Relaxed structures: V5Si3

In V5Si3, one V atom in 20 (8-fold site) was replaced by Mo or W. All runs used one cell of 32 atoms, in which the atoms and the lattice relaxed.

Mo substituting for V (8-fold site) in V5Si3 (P63/mcm), 1 in 20, spin-polarized, relaxed in PBE:
{"group": "P312", "cell": {"a": 7.129, "c": 9.716}, "sites": [["Mo", "1a", 0, 0, 0], ["Si", "6l", 0.334, 0.0617, 0.3755], ["Si", "6l", 0.3365, 0.0623, 0.872], ["V", "1b", 0, 0, 0.5], ["V", "1e", "2/3", "1/3", 0], ["V", "1f", "2/3", "1/3", 0.5], ["V", "2g", 0, 0, 0.2536], ["V", "2i", "2/3", "1/3", 0.2509], ["V", "6l", 0.0877, 0.4207, 0.6244], ["V", "6l", 0.0888, 0.422, 0.1253]]}

W substituting for V (8-fold site) in V5Si3 (P63/mcm), 1 in 20, spin-polarized, relaxed in PBE:
{"group": "P312", "cell": {"a": 7.129, "c": 9.729}, "sites": [["Si", "6l", 0.3342, 0.0618, 0.3754], ["Si", "6l", 0.3371, 0.0619, 0.8709], ["V", "1b", 0, 0, 0.5], ["V", "1e", "2/3", "1/3", 0], ["V", "1f", "2/3", "1/3", 0.5], ["V", "2g", 0, 0, 0.2545], ["V", "2i", "2/3", "1/3", 0.2509], ["V", "6l", 0.0875, 0.4199, 0.1241], ["V", "6l", 0.0881, 0.4209, 0.6239], ["W", "1a", 0, 0, 0]]}
